Relaxed structures: MgAu2F8

Biaxial strain was applied to MgAu2F8 in the (001) plane. Positive strain is tensile. Indices refer to the conventional cell of the ordered crystal (C2/m). The atoms and the rest of the lattice relaxed, so that the only stress is the imposed one.

MgAu2F8 (C2/m), relaxed in HSE06+D3(BJ):
{"group": "C2/m", "cell": {"a": 8.902, "b": 6.451, "c": 5.455, "beta": 101.06}, "sites": [["Au", "4i", 0.1438, 0.5, 0.2479], ["F", "4i", 0.0677, 0.5, 0.7427], ["F", "4i", 0.14, 0, 0.7634], ["F", "8j", 0.1368, 0.2014, 0.2298], ["Mg", "2a", 0, 0, 0]]}

MgAu2F8 (C2/m), -1.5% biaxial strain in the (001) plane, relaxed in r2SCAN+D3(BJ):
{"group": "C2/m", "cell": {"a": 8.729, "b": 6.351, "c": 5.423, "beta": 102.8}, "sites": [["Au", "4i", 0.1469, 0.5, 0.2552], ["F", "4i", 0.0715, 0.5, 0.7426], ["F", "4i", 0.1314, 0, 0.7516], ["F", "8j", 0.1424, 0.1958, 0.2379], ["Mg", "2a", 0, 0, 0]]}

MgAu2F8 (C2/m), -1.5% biaxial strain in the (001) plane, relaxed in rVV10:
{"group": "C2/m", "cell": {"a": 8.854, "b": 6.424, "c": 5.456, "beta": 102.09}, "sites": [["Au", "4i", 0.1485, 0.5, 0.2565], ["F", "4i", 0.0714, 0.5, 0.7444], ["F", "4i", 0.128, 0, 0.745], ["F", "8j", 0.1441, 0.1935, 0.2372], ["Mg", "2a", 0, 0, 0]]}

MgAu2F8 (C2/m), -1.5% biaxial strain in the (001) plane, relaxed in HSE06+D3(BJ):
{"group": "C2/m", "cell": {"a": 8.769, "b": 6.354, "c": 5.495, "beta": 101.53}, "sites": [["Au", "4i", 0.1446, 0.5, 0.2501], ["F", "4i", 0.0703, 0.5, 0.7429], ["F", "4i", 0.1365, 0, 0.7599], ["F", "8j", 0.1388, 0.1981, 0.2324], ["Mg", "2a", 0, 0, 0]]}

MgAu2F8 (C2/m), -3% biaxial strain in the (001) plane, relaxed in r2SCAN+D3(BJ):
{"group": "C2/m", "cell": {"a": 8.598, "b": 6.255, "c": 5.478, "beta": 103.13}, "sites": [["Au", "4i", 0.1471, 0.5, 0.2567], ["F", "4i", 0.0746, 0.5, 0.7426], ["F", "4i", 0.1284, 0, 0.7498], ["F", "8j", 0.1441, 0.1926, 0.2403], ["Mg", "2a", 0, 0, 0]]}

MgAu2F8 (C2/m), -3% biaxial strain in the (001) plane, relaxed in rVV10:
{"group": "C2/m", "cell": {"a": 8.719, "b": 6.326, "c": 5.512, "beta": 102.24}, "sites": [["Au", "4i", 0.1484, 0.5, 0.2577], ["F", "4i", 0.0748, 0.5, 0.7447], ["F", "4i", 0.1253, 0, 0.7431], ["F", "8j", 0.1455, 0.1905, 0.239], ["Mg", "2a", 0, 0, 0]]}

MgAu2F8 (C2/m), -3% biaxial strain in the (001) plane, relaxed in HSE06+D3(BJ):
{"group": "C2/m", "cell": {"a": 8.636, "b": 6.257, "c": 5.545, "beta": 101.85}, "sites": [["Au", "4i", 0.145, 0.5, 0.2519], ["F", "4i", 0.0732, 0.5, 0.7433], ["F", "4i", 0.1333, 0, 0.7571], ["F", "8j", 0.1406, 0.1948, 0.2346], ["Mg", "2a", 0, 0, 0]]}

MgAu2F8 (C2/m), -4.5% biaxial strain in the (001) plane, relaxed in r2SCAN+D3(BJ):
{"group": "C2/m", "cell": {"a": 8.466, "b": 6.158, "c": 5.54, "beta": 103.45}, "sites": [["Au", "4i", 0.1473, 0.5, 0.2579], ["F", "4i", 0.0776, 0.5, 0.7426], ["F", "4i", 0.1256, 0, 0.7485], ["F", "8j", 0.1456, 0.1896, 0.2426], ["Mg", "2a", 0, 0, 0]]}

MgAu2F8 (C2/m), -4.5% biaxial strain in the (001) plane, relaxed in rVV10:
{"group": "C2/m", "cell": {"a": 8.585, "b": 6.228, "c": 5.577, "beta": 102.41}, "sites": [["Au", "4i", 0.1485, 0.5, 0.2586], ["F", "4i", 0.0779, 0.5, 0.7451], ["F", "4i", 0.1223, 0, 0.7416], ["F", "8j", 0.1469, 0.1876, 0.2407], ["Mg", "2a", 0, 0, 0]]}

MgAu2F8 (C2/m), -4.5% biaxial strain in the (001) plane, relaxed in HSE06+D3(BJ):
{"group": "C2/m", "cell": {"a": 8.503, "b": 6.16, "c": 5.602, "beta": 102.31}, "sites": [["Au", "4i", 0.1459, 0.5, 0.2536], ["F", "4i", 0.0757, 0.5, 0.7436], ["F", "4i", 0.1297, 0, 0.7548], ["F", "8j", 0.1427, 0.1916, 0.2369], ["Mg", "2a", 0, 0, 0]]}

MgAu2F8 (C2/m), -4.5% biaxial strain in the (001) plane, other dimensions held, relaxed in r2SCAN+D3(BJ):
{"group": "C2/m", "cell": {"a": 8.463, "b": 6.158, "c": 5.365, "beta": 101.93}, "sites": [["Au", "4i", 0.1494, 0.5, 0.2612], ["F", "4i", 0.0765, 0.5, 0.7457], ["F", "4i", 0.1221, 0, 0.7343], ["F", "8j", 0.1474, 0.1895, 0.2417], ["Mg", "2a", 0, 0, 0]]}

MgAu2F8 (C2/m), -4.5% biaxial strain in the (001) plane, other dimensions held, relaxed in rVV10:
{"group": "C2/m", "cell": {"a": 8.584, "b": 6.228, "c": 5.391, "beta": 101.37}, "sites": [["Au", "4i", 0.1512, 0.5, 0.2623], ["F", "4i", 0.0761, 0.5, 0.7477], ["F", "4i", 0.1189, 0, 0.7282], ["F", "8j", 0.1493, 0.1876, 0.2404], ["Mg", "2a", 0, 0, 0]]}

MgAu2F8 (C2/m), -4.5% biaxial strain in the (001) plane, other dimensions held, relaxed in HSE06+D3(BJ):
{"group": "C2/m", "cell": {"a": 8.503, "b": 6.16, "c": 5.445, "beta": 100.51}, "sites": [["Au", "4i", 0.1459, 0.5, 0.2562], ["F", "4i", 0.0765, 0.5, 0.7457], ["F", "4i", 0.1286, 0, 0.7433], ["F", "8j", 0.1427, 0.1916, 0.2367], ["Mg", "2a", 0, 0, 0]]}
